Tetragonal Ge2ClF5 from first principles

This crystal was built from PbF3 (Fm-3m) by replacing 16.7% of the F by Cl in an ordered pattern, then replacing Pb by Ge.

Method
We optimised the atoms and lattice with plane-wave PBEsol in our DFT code, keeping the symmetry. We then ran G0W0@r2SCAN (VASP) on the result.

Computing times, on virtual CPUs of a shared AMD EPYC server
Method | k-points | One run
PBEsol (our DFT code) | 5×5×5 | 20 s on 1 CPU
SCAN0 (VASP) | 3×3×3 | not given
HSE06 (VASP) | 3×3×3 | not given
G0W0@r2SCAN (VASP) | 4×4×4 | not given
evGW0@PBEsol (VASP) | 2×2×2 | not given
G0W0+BSE (VASP) | 4×4×4 | not given
One run is the wall time to compute the 8-atom cell from scratch, at fixed geometry with those k-points, plus any analysis of its bands, orbitals and charges, which differs between methods. Semilocal runs correct the energies, forces and stresses of SCAN0 (VASP) and HSE06 (VASP) for a coarse k-mesh, and a single run's time leaves them out. The time of a method with +BSE in its name includes its semilocal bands and screening, but not the run whose gap it borrows.

A machine-learned potential finds that this structure, once disturbed, distorts and gains at least 19 meV per atom. The G0W0@r2SCAN gap is rough, as its basis and k-mesh aren't fully converged.

Structure
The crystal is tetragonal (I4mm). Its primitive cell in JSON:
{"lattice_angstrom": [[0.0, 4.008, 4.008], [4.5404, 0.0, 4.008], [4.5404, 4.008, 0.0]], "species": ["Cl", "F", "F", "F", "F", "F", "Ge", "Ge"], "fractional": [[0.7591, 0.2409, 0.2409], [0.2102, 0.7898, 0.7898], [0.235, 0.765, 0.2203], [0.7797, 0.2203, 0.765], [0.235, 0.2203, 0.765], [0.7797, 0.765, 0.2203], [0.0148, 0.9852, 0.9852], [0.4865, 0.5135, 0.5135]]}

Properties
Property | PBEsol | G0W0@r2SCAN
Band gap (eV) | 2.91 | 5.51
Formation energy (eV/atom) | −1.999 | n/a
Volume per atom (Å³) | 18.23 | n/a
Harmonic-mean electron mass (m_e) | 0.507 | n/a

In PBEsol the gap is indirect; the valence edge is mainly Ge s and F p; the conduction edge is mainly Ge p and Ge s. The self-consistent evGW0@PBEsol in the program VASP gives a band gap of 5.59 eV. Local-orbital LDA in the program SIESTA has no result, as its relaxation didn't settle in 14 steps. r2SCAN in our DFT code has no result, as its relaxation didn't settle in 14 steps. Excitons were added by the Bethe-Salpeter equation (G0W0+BSE, in VASP), on r2SCAN bands moved rigidly to the gap of G0W0@r2SCAN. In tests, such excitons' binding energies lay 10 to 90% above those of published calculations. The ions are held still. In a polar crystal their screening weakens the real binding, at times severalfold if it is well under 1 eV. The equation's k-mesh and limited bands can put its refractive index 5% off, or 10% near the absorption edge. Too narrow a borrowed gap puts the excitons too low by as much, and an index too high. In G0W0+BSE, the lowest direct exciton's binding energy is 1.66 eV, the lowest bright exciton's energy is 4.96 eV and the mean refractive index at 589 nm is 1.73. The binding energy counts from the smallest direct gap, and that exciton is dark or weak.

Stability
At 0 K, PBEsol finds it unstable, with imaginary vibration at the zone centre (down to 63i cm⁻¹).